Relaxed structures: HfPdSi

Shear strain was applied to HfPdSi between [001] and [010]. The strain is the decrease of the right angle between them, in hundredths of a radian. Only the atoms relaxed in the strained cells.

HfPdSi (Pnma), +0.75% shear strain between [001] and [010], relaxed in PBE (VASP):
{"group": "P2_1/c", "cell": {"a": 3.892, "b": 6.594, "c": 8.515, "beta": 116.76}, "sites": [["Hf", "4e", 0.0701, 0.0277, 0.8207], ["Pd", "4e", 0.3111, 0.6431, 0.062], ["Si", "4e", 0.3745, 0.2419, 0.6243]]}

HfPdSi (Pnma), +1.5% shear strain between [001] and [010], relaxed in PBE (VASP):
{"group": "P2_1/c", "cell": {"a": 3.892, "b": 6.594, "c": 8.489, "beta": 116.42}, "sites": [["Hf", "4e", 0.0695, 0.0277, 0.8207], ["Pd", "4e", 0.3103, 0.6431, 0.062], ["Si", "4e", 0.3747, 0.2419, 0.6243]]}

HfPdSi (Pnma), +2.25% shear strain between [001] and [010], relaxed in PBE (VASP):
{"group": "P2_1/c", "cell": {"a": 3.892, "b": 6.594, "c": 8.463, "beta": 116.08}, "sites": [["Hf", "4e", 0.069, 0.0278, 0.8207], ["Pd", "4e", 0.3094, 0.643, 0.0619], ["Si", "4e", 0.3749, 0.2419, 0.6243]]}
